Computed properties of TaNbW2O8 (Cmmm)

The starting structure is that of NbO2 (P4_2/mnm), with 1/2 of the Nb replaced by W and 1/4 of the Nb replaced by Ta in one ordered arrangement.

Structure relaxed by LDA in the program GPAW.

Computing times, on virtual CPUs of a shared server
Method | k-points | One run
LDA (GPAW) | 7×7×6 | 2.5 min on 8 CPUs
One run is the wall time to compute the 12-atom cell from scratch, at fixed geometry with those k-points, plus any analysis of its bands, orbitals and charges, which differs between methods.

The density of states is a broadened average over interpolated bands, and can be 20% or more from the value at the Fermi level itself.

data_TaNbW2O8
_symmetry_space_group_name_H-M 'Cmmm'
_symmetry_Int_Tables_number 65
_cell_length_a 6.874
_cell_length_b 6.921
_cell_length_c 5.56
_cell_angle_alpha 90
_cell_angle_beta 90
_cell_angle_gamma 90
loop_
_atom_site_label
_atom_site_fract_x
_atom_site_fract_y
_atom_site_fract_z
O1 0.2833 0 0.2532
O2 0 0.2188 0
O3 0 0.2028 0.5
Nb1 0 0.5 0
Ta1 0 0.5 0.5
W1 0 0 0.2268

Method | Formation energy (eV/atom) | Volume per atom (Å³) | Density of states within 0.4 eV of E_F (states/eV per atom)
LDA | −2.636 | 11.02 | 0.36

It has no band gap in LDA, and the states at the Fermi level are mainly W d and Nb d. The machine-learned potential CHGNet 0.3.0 has no result, as it relaxes the parent to another structure.